Relaxed structures: InGaAl2N4

In InGaAl2N4, every Ga atom was replaced by B, Sc or Y. Each began in the structure of InGaAl2N4, and the atoms and the lattice relaxed within its symmetry.

InGaAl2N4 (P3m1), relaxed in PBEsol (VASP):
{"group": "P3m1", "cell": {"a": 3.226, "c": 10.548}, "sites": [["Al", "1b", "1/3", "2/3", 0.0151], ["Al", "1c", "2/3", "1/3", 0.2481], ["Ga", "1b", "1/3", "2/3", 0.4874], ["In", "1c", "2/3", "1/3", 0.7552], ["N", "1b", "1/3", "2/3", 0.1943], ["N", "1b", "1/3", "2/3", 0.6699], ["N", "1c", "2/3", "1/3", 0.4275], ["N", "1c", "2/3", "1/3", 0.9625]]}

InGaAl2N4 (P3m1), relaxed in LDA (CP2K):
{"group": "P3m1", "cell": {"a": 3.203, "c": 10.494}, "sites": [["Al", "1b", "1/3", "2/3", 0.0157], ["Al", "1c", "2/3", "1/3", 0.2479], ["Ga", "1b", "1/3", "2/3", 0.4868], ["In", "1c", "2/3", "1/3", 0.7562], ["N", "1b", "1/3", "2/3", 0.1941], ["N", "1b", "1/3", "2/3", 0.6695], ["N", "1c", "2/3", "1/3", 0.4264], ["N", "1c", "2/3", "1/3", 0.9632]]}

InBAl2N4 (P3m1), unstable to distortion according to a learned potential, relaxed in PBEsol (VASP):
{"group": "P3m1", "cell": {"a": 3.085, "c": 10.201}, "sites": [["Al", "1b", "1/3", "2/3", 0.0148], ["Al", "1c", "2/3", "1/3", 0.2625], ["B", "1b", "1/3", "2/3", 0.4987], ["In", "1c", "2/3", "1/3", 0.7425], ["N", "1b", "1/3", "2/3", 0.1978], ["N", "1b", "1/3", "2/3", 0.6442], ["N", "1c", "2/3", "1/3", 0.4473], ["N", "1c", "2/3", "1/3", 0.9522]]}

InBAl2N4 (P3m1), unstable to distortion according to a learned potential, relaxed in LDA (CP2K):
{"group": "P3m1", "cell": {"a": 3.058, "c": 10.142}, "sites": [["Al", "1b", "1/3", "2/3", 0.0156], ["Al", "1c", "2/3", "1/3", 0.2622], ["B", "1b", "1/3", "2/3", 0.4977], ["In", "1c", "2/3", "1/3", 0.7436], ["N", "1b", "1/3", "2/3", 0.1978], ["N", "1b", "1/3", "2/3", 0.6434], ["N", "1c", "2/3", "1/3", 0.4463], ["N", "1c", "2/3", "1/3", 0.9534]]}

InScAl2N4 (P3m1), relaxed in PBEsol (VASP):
{"group": "P3m1", "cell": {"a": 3.309, "c": 10.645}, "sites": [["Al", "1b", "1/3", "2/3", 0.0159], ["Al", "1c", "2/3", "1/3", 0.242], ["In", "1c", "2/3", "1/3", 0.7606], ["N", "1b", "1/3", "2/3", 0.1936], ["N", "1b", "1/3", "2/3", 0.68], ["N", "1c", "2/3", "1/3", 0.4177], ["N", "1c", "2/3", "1/3", 0.9676], ["Sc", "1b", "1/3", "2/3", 0.4826]]}

InScAl2N4 (P3m1), relaxed in LDA (CP2K):
{"group": "P3m1", "cell": {"a": 3.283, "c": 10.569}, "sites": [["Al", "1b", "1/3", "2/3", 0.0166], ["Al", "1c", "2/3", "1/3", 0.2424], ["In", "1c", "2/3", "1/3", 0.7608], ["N", "1b", "1/3", "2/3", 0.1938], ["N", "1b", "1/3", "2/3", 0.6788], ["N", "1c", "2/3", "1/3", 0.4175], ["N", "1c", "2/3", "1/3", 0.968], ["Sc", "1b", "1/3", "2/3", 0.482]]}

InYAl2N4 (P3m1), relaxed in PBEsol (VASP):
{"group": "P3m1", "cell": {"a": 3.371, "c": 10.926}, "sites": [["Al", "1b", "1/3", "2/3", 0.0161], ["Al", "1c", "2/3", "1/3", 0.2336], ["In", "1c", "2/3", "1/3", 0.7693], ["N", "1b", "1/3", "2/3", 0.1886], ["N", "1b", "1/3", "2/3", 0.6931], ["N", "1c", "2/3", "1/3", 0.4041], ["N", "1c", "2/3", "1/3", 0.9706], ["Y", "1b", "1/3", "2/3", 0.4845]]}

InYAl2N4 (P3m1), relaxed in LDA (CP2K):
{"group": "P3m1", "cell": {"a": 3.345, "c": 10.858}, "sites": [["Al", "1b", "1/3", "2/3", 0.0166], ["Al", "1c", "2/3", "1/3", 0.2338], ["In", "1c", "2/3", "1/3", 0.7695], ["N", "1b", "1/3", "2/3", 0.1885], ["N", "1b", "1/3", "2/3", 0.6924], ["N", "1c", "2/3", "1/3", 0.4038], ["N", "1c", "2/3", "1/3", 0.9709], ["Y", "1b", "1/3", "2/3", 0.4844]]}

InScAl2N4 (P3m1), held on the lattice of InGaAl2N4, relaxed in PBEsol (VASP):
{"group": "P3m1", "cell": {"a": 3.226, "c": 10.548}, "sites": [["Al", "1b", "1/3", "2/3", 0.016], ["Al", "1c", "2/3", "1/3", 0.2415], ["In", "1c", "2/3", "1/3", 0.763], ["N", "1b", "1/3", "2/3", 0.1927], ["N", "1b", "1/3", "2/3", 0.6793], ["N", "1c", "2/3", "1/3", 0.4162], ["N", "1c", "2/3", "1/3", 0.9674], ["Sc", "1b", "1/3", "2/3", 0.484]]}

InScAl2N4 (P3m1), held on the lattice of InGaAl2N4, relaxed in LDA (CP2K):
{"group": "P3m1", "cell": {"a": 3.203, "c": 10.495}, "sites": [["Al", "1b", "1/3", "2/3", 0.0168], ["Al", "1c", "2/3", "1/3", 0.2418], ["In", "1c", "2/3", "1/3", 0.7634], ["N", "1b", "1/3", "2/3", 0.1928], ["N", "1b", "1/3", "2/3", 0.6781], ["N", "1c", "2/3", "1/3", 0.4157], ["N", "1c", "2/3", "1/3", 0.968], ["Sc", "1b", "1/3", "2/3", 0.4834]]}
